Computed properties of Ag2AlBZrO6 (R3m)

This crystal was derived from K2B2ZrO6 (R-3m) by replacing 50% of the B by Al in an ordered pattern, then replacing K by Ag.

Method
The geometry is from PBE (VASP, 520 eV cutoff) under symmetry constraints. Single-point runs followed with G0W0@PBE (VASP). Values from the machine-learned potential MACE-MPA-0 follow a separate relaxation.

Computing times, on virtual CPUs of a shared server
Method | k-points | One run
PBE (VASP) | 5×5×5 | not given
SCAN (VASP) | 5×5×5 | not given
PBE0@PBE (GPAW) | 3×3×3 | 2 min on 4 CPUs
G0W0@PBE (VASP) | 2×2×2 | not given
MACE-MPA-0 | n/a | under 1 s on 1 CPU
One run is the wall time to compute the 11-atom cell from scratch, at fixed geometry with those k-points, plus any analysis of its bands, orbitals and charges, which differs between methods.

A machine-learned potential finds that this structure, once disturbed, distorts and gains at least 134 meV per atom. The G0W0@PBE gap is rough, as its k-mesh is coarse.

Properties
Property | PBE | G0W0@PBE | MACE-MPA-0
Band gap (eV) | 0.94 | 1.98 | n/a
Formation energy (eV/atom) | −1.946 | n/a | −2.067
Volume per atom (Å³) | 13.42 | n/a | 13.22
Harmonic-mean electron mass (m_e) | 0.358 | n/a | n/a
Highest TO phonon at Γ (cm⁻¹) | 1120 | n/a | 1101

In PBE the gap is indirect; the valence edge is mainly O p and Ag d; the conduction edge is mainly Ag s. The hybrid PBE0@PBE in the program GPAW disagrees on the band gap, giving 3.29 eV.

Stability
At 0 K, PBE finds it unstable, with imaginary vibration at the zone centre (down to 223i cm⁻¹).

Structure
The crystal is trigonal (R3m). Its primitive cell in extended XYZ format, in Å:
11
Lattice="2.7829 4.8202 0 -2.7829 4.8202 0 0 -3.2135 5.5035" pbc="T T T"
Al 0 3.213 1.332
B 0 3.213 4.326
O -1.457 4.055 1.292
O 0 4.607 4.296
O -1.207 2.517 4.296
O 1.207 2.517 4.296
O 0 1.531 1.292
O 1.457 4.055 1.292
Ag 0 0 3.317
Ag 0 6.427 1.883
Zr 0 6.427 5.397